Crystal record: Mg3ZnGe2O8 (Cm)

Mg3ZnGe2O8 was modelled from Mg2SiO4 (Cmc21) by replacing Si by Ge, then replacing 25% of the Mg by Zn in an ordered pattern.

Structure relaxed by r2SCAN in our DFT code. Also run on that structure: the hybrid HSE06 (VASP). Relaxed separately: PBEsol (our DFT code).

Computing times, on virtual CPUs of a shared AMD EPYC server
Method | k-points | One run
r2SCAN (our DFT code) | 9×9×3 | 2.3 min on 1 CPU
PBEsol (our DFT code) | 9×9×3 | 93 s on 1 CPU
HSE06 (VASP) | 5×5×2 | not given
One run is the wall time to compute the 14-atom cell from scratch, at fixed geometry with those k-points, plus any analysis of its bands, orbitals and charges, which differs between methods.

A machine-learned potential finds that this structure, once disturbed, distorts and gains at least 38 meV per atom.

data_Mg3ZnGe2O8
_symmetry_space_group_name_H-M 'Cm'
_symmetry_Int_Tables_number 8
_cell_length_a 9.599
_cell_length_b 2.859
_cell_length_c 9.632
_cell_angle_alpha 90
_cell_angle_beta 90.11
_cell_angle_gamma 90
loop_
_atom_site_label
_atom_site_fract_x
_atom_site_fract_y
_atom_site_fract_z
O1 0.001 0 0.2504
O2 0.9968 0 0.7442
O3 0.2537 0 0.3597
O4 0.7489 0 0.8582
O5 0.2888 0 0.634
O6 0.7107 0 0.1369
O7 0.4602 0 0.9822
O8 0.5403 0 0.4837
Zn1 0.1068 0 0.0087
Mg1 0.893 0 0.5071
Mg2 0.361 0 0.1686
Mg3 0.6393 0 0.6689
Ge1 0.3727 0 0.8119
Ge2 0.6267 0 0.3161

At 0 K, r2SCAN finds no imaginary vibration at the zone centre, though PBEsol finds it unstable against strain.

Band gap (eV): r2SCAN gives 3.36, HSE06 gives 4.50, PBEsol gives 2.54
Formation energy (eV/atom): r2SCAN gives −2.244, PBEsol gives −2.109
Volume per atom (Å³): r2SCAN gives 9.44, PBEsol gives 9.51
Mean static permittivity: r2SCAN gives 17.8, PBEsol gives 19.5
Harmonic-mean electron mass (m_e): r2SCAN gives 0.322, PBEsol gives 0.293

In r2SCAN the gap is indirect; the valence edge is mainly O p.